Sn3Si5 (R3)

This crystal was derived from Sn3Ge5 (R3; itself made from Ge by substitution) by replacing Ge by Si.

How was it computed?
VASP relaxed the cell in r2SCAN, with PBE PAW potentials (Si, Sn_d), a 500 eV cutoff, Gaussian smearing of 0.1 eV. A copy was also relaxed with PBE (GPAW) and the machine-learned potential SevenNet-0.

Computing times, on virtual CPUs of a shared server
Method | k-points | One run
r2SCAN (VASP) | 7×7×7 | not given
r2SCAN (GPAW) | 7×7×7 | 4.5 min on 8 CPUs
PBE (GPAW) | 7×7×7 | 2.5 min on 4 CPUs
SCAN (GPAW) | 7×7×7 | 8 min on 4 CPUs
SevenNet-0 | n/a | under 1 s on 1 CPU
One run is the wall time to compute the 8-atom cell from scratch, at fixed geometry with those k-points, plus any analysis of its bands, orbitals and charges, which differs between methods.

The density of states is a broadened average over interpolated bands, and can be 20% or more from the value at the Fermi level itself.

Where are the atoms?
data_Sn3Si5
_symmetry_space_group_name_H-M 'R3'
_symmetry_Int_Tables_number 146
_cell_length_a 10.065
_cell_length_b 10.065
_cell_length_c 6.248
_cell_angle_alpha 90
_cell_angle_beta 90
_cell_angle_gamma 120
loop_
_atom_site_label
_atom_site_fract_x
_atom_site_fract_y
_atom_site_fract_z
Si1 0 0 0.6524
Si2 0.2544 0.0086 0.2539
Si3 0 0 0.2827
Sn1 0.4038 0.2837 0.1011

What does the calculation predict?
Property | Method and value
Formation energy (eV/atom) | r2SCAN gives 0.335, PBE gives 0.294, SevenNet-0 gives 0.306
Volume per atom (Å³) | r2SCAN gives 22.84, PBE gives 22.91, SevenNet-0 gives 23.43
Bulk modulus (GPa) | SevenNet-0 gives 48
Density of states within 0.4 eV of E_F (states/eV per atom) | r2SCAN gives 0.20, PBE gives 0.29

It has no band gap in r2SCAN, and the states at the Fermi level are mainly Si p and Sn p. The tight-binding model GFN1-xTB has no result, as it relaxes the crystal to another structure.

What is known of its stability?
At 0 K, SevenNet-0 finds it unstable, with imaginary vibration in a supercell of 64 atoms (down to 32i cm⁻¹). In r2SCAN it is unstable against its elements.